Relaxed structures: W3RuIr2

Films of W3RuIr2 with (101) faces were cut to different thicknesses. Each has the bulk's composition, and bare surfaces. Indices refer to the conventional cell of the ordered crystal (P4/mmm). On the tetragonal axes of the simpler crystal in which Ru and Ir aren't told apart, (101) is of the type {301}. The in-plane lattice was held at the bulk's, and all atoms relaxed.

W3RuIr2 (P4/mmm), relaxed in r2SCAN:
{"group": "P4/mmm", "cell": {"a": 2.767, "c": 11.632}, "sites": [["Ir", "2h", 0.5, 0.5, 0.1664], ["Ru", "1d", 0.5, 0.5, 0.5], ["W", "1a", 0, 0, 0], ["W", "2g", 0, 0, 0.3362]]}

W3RuIr2 (P4/mmm), relaxed in PBEsol:
{"group": "P4/mmm", "cell": {"a": 2.754, "c": 11.601}, "sites": [["Ir", "2h", 0.5, 0.5, 0.1665], ["Ru", "1d", 0.5, 0.5, 0.5], ["W", "1a", 0, 0, 0], ["W", "2g", 0, 0, 0.3361]]}

W3RuIr2 (P4/mmm), relaxed in r2SCAN+SOC:
{"group": "P4/mmm", "cell": {"a": 2.766, "c": 11.634}, "sites": [["Ir", "2h", 0.5, 0.5, 0.1665], ["Ru", "1d", 0.5, 0.5, 0.5], ["W", "1a", 0, 0, 0], ["W", "2g", 0, 0, 0.336]]}

The (101) surface of W3RuIr2 (P4/mmm), 5.4 Å film, relaxed in r2SCAN:
12
Lattice="11.9559 0 0 0 2.7666 0 0 0 17.4809" pbc="T T F"
Ir 1.569 1.383 6.327
W 7.319 0 6.864
W 11.784 0 7.623
Ru 5.17 1.383 7.551
Ir 9.448 1.383 7.715
W 2.904 0 8.132
W 7.138 0 9.349
Ir 0.595 1.383 9.765
W 10.214 0 9.858
Ru 4.872 1.383 9.93
W 2.723 0 10.617
Ir 8.473 1.383 11.153

The (101) surface of W3RuIr2 (P4/mmm), 5.4 Å film, relaxed in PBEsol:
12
Lattice="11.9235 0 0 0 2.754 0 0 0 17.4809" pbc="T T F"
Ir 1.582 1.377 6.347
W 7.301 0 6.843
W 11.754 0 7.625
Ru 5.159 1.377 7.551
Ir 9.411 1.377 7.717
W 2.894 0 8.152
W 7.121 0 9.329
Ir 0.604 1.377 9.764
W 10.184 0 9.856
Ru 4.856 1.377 9.93
W 2.714 0 10.638
Ir 8.433 1.377 11.134

The (101) surface of W3RuIr2 (P4/mmm), 5.4 Å film, relaxed in r2SCAN+SOC:
12
Lattice="11.9582 0 0 0 2.7665 0 0 0 17.4809" pbc="T T F"
Ir 1.567 1.383 6.322
W 7.315 0 6.856
W 11.778 0 7.616
Ru 5.17 1.383 7.554
Ir 9.436 1.383 7.722
W 2.893 0 8.131
W 7.151 0 9.349
Ir 0.608 1.383 9.758
W 10.225 0 9.865
Ru 4.875 1.383 9.927
W 2.729 0 10.625
Ir 8.477 1.383 11.159

The (101) surface of W3RuIr2 (P4/mmm), 8.0 Å film, relaxed in r2SCAN:
18
Lattice="11.9559 0 0 0 2.7666 0 0 0 20.1605" pbc="T T F"
W 7.462 0 6.626
Ir 1.583 1.383 6.686
Ru 5.345 1.383 7.409
W 11.405 0 7.511
Ir 9.155 1.383 8.185
W 3.198 0 8.278
W 6.863 0 9.087
Ir 0.914 1.383 9.246
W 10.68 0 10.08
Ru 4.702 1.383 10.08
Ir 8.491 1.383 10.914
W 2.541 0 11.073
W 6.206 0 11.882
Ir 0.249 1.383 11.976
W 9.955 0 12.65
Ru 4.06 1.383 12.751
W 1.943 0 13.535
Ir 7.822 1.383 13.474

The (101) surface of W3RuIr2 (P4/mmm), 8.0 Å film, relaxed in PBEsol:
18
Lattice="11.9235 0 0 0 2.754 0 0 0 20.1605" pbc="T T F"
W 7.44 0 6.645
Ir 1.572 1.377 6.692
Ru 5.339 1.377 7.436
W 11.362 0 7.505
Ir 9.123 1.377 8.205
W 3.184 0 8.281
W 6.851 0 9.118
Ir 0.904 1.377 9.238
W 10.651 0 10.08
Ru 4.69 1.377 10.08
Ir 8.475 1.377 10.923
W 2.528 0 11.042
W 6.195 0 11.88
Ir 0.256 1.377 11.956
W 9.941 0 12.656
Ru 4.04 1.377 12.724
W 1.939 0 13.516
Ir 7.807 1.377 13.469

The (101) surface of W3RuIr2 (P4/mmm), 8.0 Å film, relaxed in r2SCAN+SOC:
18
Lattice="11.9582 0 0 0 2.7665 0 0 0 20.1605" pbc="T T F"
W 7.466 0 6.624
Ir 1.584 1.383 6.681
Ru 5.343 1.383 7.411
W 11.409 0 7.51
Ir 9.158 1.383 8.181
W 3.196 0 8.279
W 6.865 0 9.088
Ir 0.915 1.383 9.248
W 10.682 0 10.08
Ru 4.703 1.383 10.08
Ir 8.491 1.383 10.913
W 2.541 0 11.073
W 6.211 0 11.881
Ir 0.248 1.383 11.979
W 9.955 0 12.65
Ru 4.063 1.383 12.75
W 1.94 0 13.537
Ir 7.822 1.383 13.479

The (101) surface of W3RuIr2 (P4/mmm), 10.7 Å film, relaxed in r2SCAN:
24
Lattice="11.9559 0 0 0 2.7666 0 0 0 22.8401" pbc="T T F"
Ir 1.519 1.383 6.64
W 7.42 0 6.653
W 11.361 0 7.519
Ru 5.34 1.383 7.454
W 3.147 0 8.19
Ir 9.143 1.383 8.17
W 6.907 0 9.146
Ir 0.944 1.383 9.219
W 10.665 0 10.052
Ru 4.675 1.383 10.064
W 2.564 0 11.04
Ir 8.472 1.383 10.981
W 6.202 0 11.8
Ir 0.295 1.383 11.859
W 10.058 0 12.788
Ru 4.092 1.383 12.776
Ir 7.822 1.383 13.621
W 1.859 0 13.694
W 5.62 0 14.65
Ir 11.579 1.383 14.67
W 9.361 0 15.321
Ru 3.427 1.383 15.386
W 1.347 0 16.187
Ir 7.248 1.383 16.2

The (101) surface of W3RuIr2 (P4/mmm), 10.7 Å film, relaxed in PBEsol:
24
Lattice="11.9235 0 0 0 2.754 0 0 0 22.8401" pbc="T T F"
W 7.403 0 6.672
Ir 1.52 1.377 6.664
W 11.326 0 7.519
Ru 5.331 1.377 7.475
W 3.142 0 8.218
Ir 9.115 1.377 8.188
W 6.886 0 9.168
Ir 0.926 1.377 9.224
W 10.63 0 10.06
Ru 4.669 1.377 10.075
W 2.552 0 11.025
Ir 8.449 1.377 10.989
W 6.191 0 11.815
Ir 0.294 1.377 11.852
W 10.036 0 12.78
Ru 4.074 1.377 12.765
Ir 7.817 1.377 13.616
W 1.857 0 13.672
W 5.601 0 14.622
Ir 11.551 1.377 14.652
W 9.34 0 15.321
Ru 3.412 1.377 15.365
W 1.34 0 16.169
Ir 7.223 1.377 16.176

The (101) surface of W3RuIr2 (P4/mmm), 10.7 Å film, relaxed in r2SCAN+SOC:
24
Lattice="11.9582 0 0 0 2.7665 0 0 0 22.8401" pbc="T T F"
W 7.431 0 6.648
Ir 1.516 1.383 6.637
W 11.365 0 7.522
Ru 5.342 1.383 7.45
W 3.148 0 8.182
Ir 9.146 1.383 8.174
W 6.906 0 9.144
Ir 0.951 1.383 9.222
W 10.67 0 10.062
Ru 4.672 1.383 10.059
W 2.566 0 11.044
Ir 8.471 1.383 10.976
W 6.202 0 11.796
Ir 0.297 1.383 11.864
W 10.056 0 12.779
Ru 4.097 1.383 12.781
Ir 7.817 1.383 13.618
W 1.863 0 13.696
W 5.62 0 14.658
Ir 11.58 1.383 14.666
W 9.362 0 15.318
Ru 3.427 1.383 15.39
W 1.337 0 16.192
Ir 7.253 1.383 16.203
